Relaxed structures: YInGa2O6

A uniaxial stress strained YInGa2O6 along [100]. Positive strain is tensile. Indices refer to the conventional cell of the ordered crystal (Cm). The atoms and the rest of the lattice relaxed, so that the only stress is the imposed one.

YInGa2O6 (Cm), -2.4% uniaxial strain along [100], relaxed in PBE (VASP):
{"group": "Cm", "cell": {"a": 12.097, "b": 3.402, "c": 6.189, "beta": 96.84}, "sites": [["Ga", "2a", 0.1077, 0, 0.8278], ["Ga", "2a", 0.1481, 0.5, 0.342], ["In", "2a", 0.4297, 0.5, 0.1464], ["O", "2a", 0.0312, 0.5, 0.8105], ["O", "2a", 0.1263, 0, 0.1361], ["O", "2a", 0.1661, 0, 0.5642], ["O", "2a", 0.3063, 0.5, 0.3734], ["O", "2a", 0.338, 0.5, 0.8475], ["O", "2a", 0.4867, 0, 0.3355], ["Y", "2a", 0.3598, 0, 0.6165]]}

YInGa2O6 (Cm), -1.2% uniaxial strain along [100], relaxed in PBE (VASP):
{"group": "Cm", "cell": {"a": 12.245, "b": 3.391, "c": 6.168, "beta": 96.89}, "sites": [["Ga", "2a", 0.1059, 0, 0.8261], ["Ga", "2a", 0.1484, 0.5, 0.3414], ["In", "2a", 0.4301, 0.5, 0.1482], ["O", "2a", 0.0302, 0.5, 0.8089], ["O", "2a", 0.1258, 0, 0.1359], ["O", "2a", 0.1671, 0, 0.5653], ["O", "2a", 0.3057, 0.5, 0.3719], ["O", "2a", 0.3397, 0.5, 0.8483], ["O", "2a", 0.4876, 0, 0.3372], ["Y", "2a", 0.3593, 0, 0.6168]]}

YInGa2O6 (Cm), +1.2% uniaxial strain along [100], relaxed in PBE (VASP):
{"group": "Cm", "cell": {"a": 12.543, "b": 3.368, "c": 6.129, "beta": 97.0}, "sites": [["Ga", "2a", 0.103, 0, 0.8232], ["Ga", "2a", 0.1493, 0.5, 0.3401], ["In", "2a", 0.4307, 0.5, 0.1513], ["O", "2a", 0.0282, 0.5, 0.8063], ["O", "2a", 0.1254, 0, 0.1354], ["O", "2a", 0.1687, 0, 0.5673], ["O", "2a", 0.3049, 0.5, 0.3697], ["O", "2a", 0.3424, 0.5, 0.8498], ["O", "2a", 0.4892, 0, 0.3397], ["Y", "2a", 0.3583, 0, 0.6173]]}

YInGa2O6 (Cm), +2.4% uniaxial strain along [100], relaxed in PBE (VASP):
{"group": "Cm", "cell": {"a": 12.692, "b": 3.356, "c": 6.11, "beta": 97.05}, "sites": [["Ga", "2a", 0.1017, 0, 0.8219], ["Ga", "2a", 0.1497, 0.5, 0.3393], ["In", "2a", 0.4307, 0.5, 0.1527], ["O", "2a", 0.0272, 0.5, 0.8051], ["O", "2a", 0.1256, 0, 0.1352], ["O", "2a", 0.1692, 0, 0.5682], ["O", "2a", 0.3046, 0.5, 0.3689], ["O", "2a", 0.3435, 0.5, 0.8507], ["O", "2a", 0.4899, 0, 0.3404], ["Y", "2a", 0.3579, 0, 0.6176]]}

YInGa2O6 (Cm), +2.4% uniaxial strain along [100], other dimensions held, relaxed in PBE (VASP):
{"group": "Cm", "cell": {"a": 12.692, "b": 3.379, "c": 6.151, "beta": 97.11}, "sites": [["Ga", "2a", 0.1012, 0, 0.8217], ["Ga", "2a", 0.1493, 0.5, 0.3397], ["In", "2a", 0.4305, 0.5, 0.1539], ["O", "2a", 0.028, 0.5, 0.8032], ["O", "2a", 0.1246, 0, 0.1349], ["O", "2a", 0.1691, 0, 0.5687], ["O", "2a", 0.3044, 0.5, 0.3702], ["O", "2a", 0.3456, 0.5, 0.8503], ["O", "2a", 0.4894, 0, 0.3391], ["Y", "2a", 0.3578, 0, 0.6183]]}
